Relaxed structures: FeWS3Se

Hydrostatic pressure was applied to FeWS3Se. The atoms and the lattice relaxed at each pressure.

FeWS3Se (P3m1), at 0.5 GPa, spin-polarized, relaxed in rev-vdW-DF2 (VASP):
{"group": "P3m1", "cell": {"a": 3.219, "c": 11.644}, "sites": [["Fe", "1c", "2/3", "1/3", 0.1206], ["S", "1a", 0, 0, 0.0087], ["S", "1b", "1/3", "2/3", 0.2324], ["S", "1c", "2/3", "1/3", 0.7687], ["Se", "1a", 0, 0, 0.4837], ["W", "1b", "1/3", "2/3", 0.6359]]}

FeWS3Se (P3m1), at 1 GPa, spin-polarized, relaxed in rev-vdW-DF2 (VASP):
{"group": "P3m1", "cell": {"a": 3.214, "c": 11.563}, "sites": [["Fe", "1c", "2/3", "1/3", 0.1206], ["S", "1a", 0, 0, 0.0079], ["S", "1b", "1/3", "2/3", 0.2332], ["S", "1c", "2/3", "1/3", 0.7697], ["Se", "1a", 0, 0, 0.4827], ["W", "1b", "1/3", "2/3", 0.6359]]}

FeWS3Se (P3m1), at 1.5 GPa, spin-polarized, relaxed in rev-vdW-DF2 (VASP):
{"group": "P3m1", "cell": {"a": 3.21, "c": 11.491}, "sites": [["Fe", "1c", "2/3", "1/3", 0.1206], ["S", "1a", 0, 0, 0.0072], ["S", "1b", "1/3", "2/3", 0.2339], ["S", "1c", "2/3", "1/3", 0.7706], ["Se", "1a", 0, 0, 0.4817], ["W", "1b", "1/3", "2/3", 0.636]]}
